HgPbSn2Se4 (P2/m)

This crystal was modelled from MgPbSn2Se4 (P2/m) by replacing Mg by Hg.

Method
VASP relaxed the cell in r2SCAN, with PBE PAW potentials (Se, Sn_d, Hg, Pb_d), a 450 eV cutoff, Gaussian smearing of 0.1 eV. A copy was also relaxed with PBEsol (VASP) and the machine-learned potential MACE-MPA-0.

Computing times, on virtual CPUs of a shared Intel Xeon server
Method | k-points | One run
r2SCAN (VASP) | 5×8×5 | 3.5 min on 6 CPUs
PBEsol (VASP) | 5×8×5 | 4.3 min on 1 CPU
LAK (VASP) | 5×8×5 | 2.8 min on 4 CPUs
HSE06 (VASP) | 6×8×6 | 48 min on 16 CPUs
MACE-MPA-0 | n/a | under 1 s on 1 CPU
One run is the wall time to compute the 8-atom cell from scratch, at fixed geometry with those k-points, plus any analysis of its bands, orbitals and charges, which differs between methods. HSE06 (VASP) takes its exact exchange from every second k-point along each axis.

A machine-learned potential finds that this structure, once disturbed, distorts and gains at least 14 meV per atom. Optical values are for the mean permittivity over polarisations, from direct transitions, broadened by 0.1 eV or more, and lack excitons, local fields and phonons. They have a k-mesh of their own (8×12×8), which can leave them a few per cent off. Free electrons have Gaussian fillings of 0.2 eV here, and an assumed damping of 0.1 eV. In tests on known metals, the reflectance of orange or red light was typically 5 points off, but up to 30 in coloured ones such as copper and gold.

Structure
The crystal is monoclinic (P2/m). Its primitive cell in JSON:
{"lattice_angstrom": [[7.3415, 0.0, -0.0112], [0.0, 4.2451, 0.0], [-2.4589, 0.0, 6.9037]], "species": ["Hg", "Se", "Se", "Se", "Se", "Sn", "Sn", "Pb"], "fractional": [[0.0, 0.5, 0.5], [0.253, 0.0, 0.7472], [0.747, 0.0, 0.2528], [0.2567, 0.5, 0.2553], [0.7433, 0.5, 0.7447], [0.5, 0.5, 0.0], [0.5, 0.0, 0.5], [0.0, 0.0, 0.0]]}

Properties
Formation energy (eV/atom): r2SCAN gives −0.389, PBEsol gives −0.370, MACE-MPA-0 gives −0.381
Volume per atom (Å³): r2SCAN gives 26.88, PBEsol gives 25.95, MACE-MPA-0 gives 27.29
Reflectance at 589 nm (%): r2SCAN gives 49.3, PBEsol gives 58.1
Refractive index at 589 nm: r2SCAN gives 4.68, PBEsol gives 4.86

It has no band gap in r2SCAN, and the states at the Fermi level are mainly Se p and Sn s. It has none in HSE06 either. LAK in the program VASP disagrees on the volume per atom, giving 30.01 Å³.

Stability
At 0 K, MACE-MPA-0 finds no imaginary vibration in a supercell of 16 atoms.